Relaxed structures: In2Ga2As3Sb

Biaxial strain was applied to In2Ga2As3Sb in the (0001) plane. Positive strain is tensile. Indices refer to the conventional cell of the ordered crystal (P3m1). The atoms and the rest of the lattice relaxed, so that the only stress is the imposed one.

In2Ga2As3Sb (P3m1), relaxed in r2SCAN (our DFT code):
{"group": "P3m1", "cell": {"a": 4.228, "c": 14.05}, "sites": [["As", "1a", 0, 0, 0.9374], ["As", "1c", "2/3", "1/3", 0.1658], ["As", "1c", "2/3", "1/3", 0.7079], ["Ga", "1a", 0, 0, 0.7609], ["Ga", "1c", "2/3", "1/3", 0.9899], ["In", "1a", 0, 0, 0.2324], ["In", "1c", "2/3", "1/3", 0.5207], ["Sb", "1a", 0, 0, 0.433]]}

In2Ga2As3Sb (P3m1), relaxed in PBEsol (our DFT code):
{"group": "P3m1", "cell": {"a": 4.213, "c": 13.999}, "sites": [["As", "1a", 0, 0, 0.9376], ["As", "1c", "2/3", "1/3", 0.1659], ["As", "1c", "2/3", "1/3", 0.7083], ["Ga", "1a", 0, 0, 0.7606], ["Ga", "1c", "2/3", "1/3", 0.9894], ["In", "1a", 0, 0, 0.2323], ["In", "1c", "2/3", "1/3", 0.5212], ["Sb", "1a", 0, 0, 0.4328]]}

In2Ga2As3Sb (P3m1), relaxed in rev-vdW-DF2 (VASP):
{"group": "P3m1", "cell": {"a": 4.256, "c": 14.162}, "sites": [["As", "1a", 0, 0, 0.9374], ["As", "1c", "2/3", "1/3", 0.1659], ["As", "1c", "2/3", "1/3", 0.708], ["Ga", "1a", 0, 0, 0.7606], ["Ga", "1c", "2/3", "1/3", 0.9897], ["In", "1a", 0, 0, 0.2326], ["In", "1c", "2/3", "1/3", 0.5209], ["Sb", "1a", 0, 0, 0.4329]]}

In2Ga2As3Sb (P3m1), relaxed in LDA (CP2K):
{"group": "P3m1", "cell": {"a": 4.184, "c": 13.9}, "sites": [["As", "1a", 0, 0, 0.9375], ["As", "1c", "2/3", "1/3", 0.166], ["As", "1c", "2/3", "1/3", 0.7081], ["Ga", "1a", 0, 0, 0.7604], ["Ga", "1c", "2/3", "1/3", 0.9894], ["In", "1a", 0, 0, 0.2327], ["In", "1c", "2/3", "1/3", 0.5207], ["Sb", "1a", 0, 0, 0.4331]]}

In2Ga2As3Sb (P3m1), -1% biaxial strain in the (0001) plane, relaxed in r2SCAN (our DFT code):
{"group": "P3m1", "cell": {"a": 4.186, "c": 14.111}, "sites": [["As", "1a", 0, 0, 0.9369], ["As", "1c", "2/3", "1/3", 0.1649], ["As", "1c", "2/3", "1/3", 0.7078], ["Ga", "1a", 0, 0, 0.7614], ["Ga", "1c", "2/3", "1/3", 0.99], ["In", "1a", 0, 0, 0.2329], ["In", "1c", "2/3", "1/3", 0.5216], ["Sb", "1a", 0, 0, 0.4324]]}

In2Ga2As3Sb (P3m1), -1% biaxial strain in the (0001) plane, relaxed in PBEsol (our DFT code):
{"group": "P3m1", "cell": {"a": 4.171, "c": 14.067}, "sites": [["As", "1a", 0, 0, 0.9371], ["As", "1c", "2/3", "1/3", 0.1649], ["As", "1c", "2/3", "1/3", 0.7081], ["Ga", "1a", 0, 0, 0.7611], ["Ga", "1c", "2/3", "1/3", 0.9895], ["In", "1a", 0, 0, 0.2329], ["In", "1c", "2/3", "1/3", 0.5221], ["Sb", "1a", 0, 0, 0.4321]]}

In2Ga2As3Sb (P3m1), -1% biaxial strain in the (0001) plane, relaxed in rev-vdW-DF2 (VASP):
{"group": "P3m1", "cell": {"a": 4.213, "c": 14.227}, "sites": [["As", "1a", 0, 0, 0.937], ["As", "1c", "2/3", "1/3", 0.165], ["As", "1c", "2/3", "1/3", 0.7078], ["Ga", "1a", 0, 0, 0.7611], ["Ga", "1c", "2/3", "1/3", 0.9898], ["In", "1a", 0, 0, 0.2331], ["In", "1c", "2/3", "1/3", 0.5218], ["Sb", "1a", 0, 0, 0.4323]]}

In2Ga2As3Sb (P3m1), -1% biaxial strain in the (0001) plane, relaxed in LDA (CP2K):
{"group": "P3m1", "cell": {"a": 4.142, "c": 13.966}, "sites": [["As", "1a", 0, 0, 0.937], ["As", "1c", "2/3", "1/3", 0.1651], ["As", "1c", "2/3", "1/3", 0.7079], ["Ga", "1a", 0, 0, 0.761], ["Ga", "1c", "2/3", "1/3", 0.9895], ["In", "1a", 0, 0, 0.2333], ["In", "1c", "2/3", "1/3", 0.5217], ["Sb", "1a", 0, 0, 0.4325]]}

In2Ga2As3Sb (P3m1), -0.5% biaxial strain in the (0001) plane, relaxed in r2SCAN (our DFT code):
{"group": "P3m1", "cell": {"a": 4.207, "c": 14.08}, "sites": [["As", "1a", 0, 0, 0.9372], ["As", "1c", "2/3", "1/3", 0.1653], ["As", "1c", "2/3", "1/3", 0.7079], ["Ga", "1a", 0, 0, 0.7612], ["Ga", "1c", "2/3", "1/3", 0.99], ["In", "1a", 0, 0, 0.2326], ["In", "1c", "2/3", "1/3", 0.5211], ["Sb", "1a", 0, 0, 0.4327]]}

In2Ga2As3Sb (P3m1), -0.5% biaxial strain in the (0001) plane, relaxed in PBEsol (our DFT code):
{"group": "P3m1", "cell": {"a": 4.192, "c": 14.033}, "sites": [["As", "1a", 0, 0, 0.9373], ["As", "1c", "2/3", "1/3", 0.1654], ["As", "1c", "2/3", "1/3", 0.7082], ["Ga", "1a", 0, 0, 0.7608], ["Ga", "1c", "2/3", "1/3", 0.9895], ["In", "1a", 0, 0, 0.2326], ["In", "1c", "2/3", "1/3", 0.5216], ["Sb", "1a", 0, 0, 0.4325]]}

In2Ga2As3Sb (P3m1), -0.5% biaxial strain in the (0001) plane, relaxed in rev-vdW-DF2 (VASP):
{"group": "P3m1", "cell": {"a": 4.235, "c": 14.194}, "sites": [["As", "1a", 0, 0, 0.9372], ["As", "1c", "2/3", "1/3", 0.1655], ["As", "1c", "2/3", "1/3", 0.7079], ["Ga", "1a", 0, 0, 0.7609], ["Ga", "1c", "2/3", "1/3", 0.9897], ["In", "1a", 0, 0, 0.2329], ["In", "1c", "2/3", "1/3", 0.5214], ["Sb", "1a", 0, 0, 0.4326]]}

In2Ga2As3Sb (P3m1), -0.5% biaxial strain in the (0001) plane, relaxed in LDA (CP2K):
{"group": "P3m1", "cell": {"a": 4.163, "c": 13.932}, "sites": [["As", "1a", 0, 0, 0.9373], ["As", "1c", "2/3", "1/3", 0.1655], ["As", "1c", "2/3", "1/3", 0.708], ["Ga", "1a", 0, 0, 0.7607], ["Ga", "1c", "2/3", "1/3", 0.9894], ["In", "1a", 0, 0, 0.233], ["In", "1c", "2/3", "1/3", 0.5212], ["Sb", "1a", 0, 0, 0.4328]]}

In2Ga2As3Sb (P3m1), +0.5% biaxial strain in the (0001) plane, relaxed in r2SCAN (our DFT code):
{"group": "P3m1", "cell": {"a": 4.25, "c": 14.02}, "sites": [["As", "1a", 0, 0, 0.9376], ["As", "1c", "2/3", "1/3", 0.1662], ["As", "1c", "2/3", "1/3", 0.708], ["Ga", "1a", 0, 0, 0.7607], ["Ga", "1c", "2/3", "1/3", 0.9899], ["In", "1a", 0, 0, 0.2321], ["In", "1c", "2/3", "1/3", 0.5202], ["Sb", "1a", 0, 0, 0.4334]]}

In2Ga2As3Sb (P3m1), +0.5% biaxial strain in the (0001) plane, relaxed in PBEsol (our DFT code):
{"group": "P3m1", "cell": {"a": 4.234, "c": 13.966}, "sites": [["As", "1a", 0, 0, 0.9378], ["As", "1c", "2/3", "1/3", 0.1663], ["As", "1c", "2/3", "1/3", 0.7084], ["Ga", "1a", 0, 0, 0.7603], ["Ga", "1c", "2/3", "1/3", 0.9893], ["In", "1a", 0, 0, 0.232], ["In", "1c", "2/3", "1/3", 0.5206], ["Sb", "1a", 0, 0, 0.4332]]}

In2Ga2As3Sb (P3m1), +0.5% biaxial strain in the (0001) plane, relaxed in rev-vdW-DF2 (VASP):
{"group": "P3m1", "cell": {"a": 4.277, "c": 14.131}, "sites": [["As", "1a", 0, 0, 0.9377], ["As", "1c", "2/3", "1/3", 0.1664], ["As", "1c", "2/3", "1/3", 0.708], ["Ga", "1a", 0, 0, 0.7603], ["Ga", "1c", "2/3", "1/3", 0.9896], ["In", "1a", 0, 0, 0.2323], ["In", "1c", "2/3", "1/3", 0.5204], ["Sb", "1a", 0, 0, 0.4332]]}

In2Ga2As3Sb (P3m1), +0.5% biaxial strain in the (0001) plane, relaxed in LDA (CP2K):
{"group": "P3m1", "cell": {"a": 4.205, "c": 13.865}, "sites": [["As", "1a", 0, 0, 0.9378], ["As", "1c", "2/3", "1/3", 0.1665], ["As", "1c", "2/3", "1/3", 0.7081], ["Ga", "1a", 0, 0, 0.7602], ["Ga", "1c", "2/3", "1/3", 0.9893], ["In", "1a", 0, 0, 0.2325], ["In", "1c", "2/3", "1/3", 0.5202], ["Sb", "1a", 0, 0, 0.4335]]}

In2Ga2As3Sb (P3m1), +1% biaxial strain in the (0001) plane, relaxed in r2SCAN (our DFT code):
{"group": "P3m1", "cell": {"a": 4.271, "c": 13.99}, "sites": [["As", "1a", 0, 0, 0.9378], ["As", "1c", "2/3", "1/3", 0.1666], ["As", "1c", "2/3", "1/3", 0.708], ["Ga", "1a", 0, 0, 0.7605], ["Ga", "1c", "2/3", "1/3", 0.9898], ["In", "1a", 0, 0, 0.2318], ["In", "1c", "2/3", "1/3", 0.5197], ["Sb", "1a", 0, 0, 0.4337]]}

In2Ga2As3Sb (P3m1), +1% biaxial strain in the (0001) plane, relaxed in PBEsol (our DFT code):
{"group": "P3m1", "cell": {"a": 4.255, "c": 13.933}, "sites": [["As", "1a", 0, 0, 0.938], ["As", "1c", "2/3", "1/3", 0.1668], ["As", "1c", "2/3", "1/3", 0.7084], ["Ga", "1a", 0, 0, 0.7601], ["Ga", "1c", "2/3", "1/3", 0.9893], ["In", "1a", 0, 0, 0.2318], ["In", "1c", "2/3", "1/3", 0.5201], ["Sb", "1a", 0, 0, 0.4335]]}

In2Ga2As3Sb (P3m1), +1% biaxial strain in the (0001) plane, relaxed in rev-vdW-DF2 (VASP):
{"group": "P3m1", "cell": {"a": 4.298, "c": 14.1}, "sites": [["As", "1a", 0, 0, 0.9379], ["As", "1c", "2/3", "1/3", 0.1668], ["As", "1c", "2/3", "1/3", 0.7081], ["Ga", "1a", 0, 0, 0.7601], ["Ga", "1c", "2/3", "1/3", 0.9896], ["In", "1a", 0, 0, 0.232], ["In", "1c", "2/3", "1/3", 0.5199], ["Sb", "1a", 0, 0, 0.4335]]}

In2Ga2As3Sb (P3m1), +1% biaxial strain in the (0001) plane, relaxed in LDA (CP2K):
{"group": "P3m1", "cell": {"a": 4.226, "c": 13.832}, "sites": [["As", "1a", 0, 0, 0.938], ["As", "1c", "2/3", "1/3", 0.1669], ["As", "1c", "2/3", "1/3", 0.7082], ["Ga", "1a", 0, 0, 0.7599], ["Ga", "1c", "2/3", "1/3", 0.9893], ["In", "1a", 0, 0, 0.2322], ["In", "1c", "2/3", "1/3", 0.5196], ["Sb", "1a", 0, 0, 0.4338]]}

In2Ga2As3Sb (P3m1), +1% biaxial strain in the (0001) plane, other dimensions held, relaxed in r2SCAN (our DFT code):
{"group": "P3m1", "cell": {"a": 4.271, "c": 14.051}, "sites": [["As", "1a", 0, 0, 0.9377], ["As", "1c", "2/3", "1/3", 0.1665], ["As", "1c", "2/3", "1/3", 0.7078], ["Ga", "1a", 0, 0, 0.7606], ["Ga", "1c", "2/3", "1/3", 0.99], ["In", "1a", 0, 0, 0.232], ["In", "1c", "2/3", "1/3", 0.5198], ["Sb", "1a", 0, 0, 0.4336]]}

In2Ga2As3Sb (P3m1), +1% biaxial strain in the (0001) plane, other dimensions held, relaxed in PBEsol (our DFT code):
{"group": "P3m1", "cell": {"a": 4.255, "c": 13.999}, "sites": [["As", "1a", 0, 0, 0.9378], ["As", "1c", "2/3", "1/3", 0.1666], ["As", "1c", "2/3", "1/3", 0.7083], ["Ga", "1a", 0, 0, 0.7602], ["Ga", "1c", "2/3", "1/3", 0.9894], ["In", "1a", 0, 0, 0.2319], ["In", "1c", "2/3", "1/3", 0.5203], ["Sb", "1a", 0, 0, 0.4334]]}

In2Ga2As3Sb (P3m1), +1% biaxial strain in the (0001) plane, other dimensions held, relaxed in rev-vdW-DF2 (VASP):
{"group": "P3m1", "cell": {"a": 4.298, "c": 14.163}, "sites": [["As", "1a", 0, 0, 0.9377], ["As", "1c", "2/3", "1/3", 0.1667], ["As", "1c", "2/3", "1/3", 0.7079], ["Ga", "1a", 0, 0, 0.7603], ["Ga", "1c", "2/3", "1/3", 0.9897], ["In", "1a", 0, 0, 0.2322], ["In", "1c", "2/3", "1/3", 0.5201], ["Sb", "1a", 0, 0, 0.4335]]}

In2Ga2As3Sb (P3m1), +1% biaxial strain in the (0001) plane, other dimensions held, relaxed in LDA (CP2K):
{"group": "P3m1", "cell": {"a": 4.226, "c": 13.899}, "sites": [["As", "1a", 0, 0, 0.9378], ["As", "1c", "2/3", "1/3", 0.1667], ["As", "1c", "2/3", "1/3", 0.708], ["Ga", "1a", 0, 0, 0.7601], ["Ga", "1c", "2/3", "1/3", 0.9894], ["In", "1a", 0, 0, 0.2324], ["In", "1c", "2/3", "1/3", 0.5198], ["Sb", "1a", 0, 0, 0.4337]]}
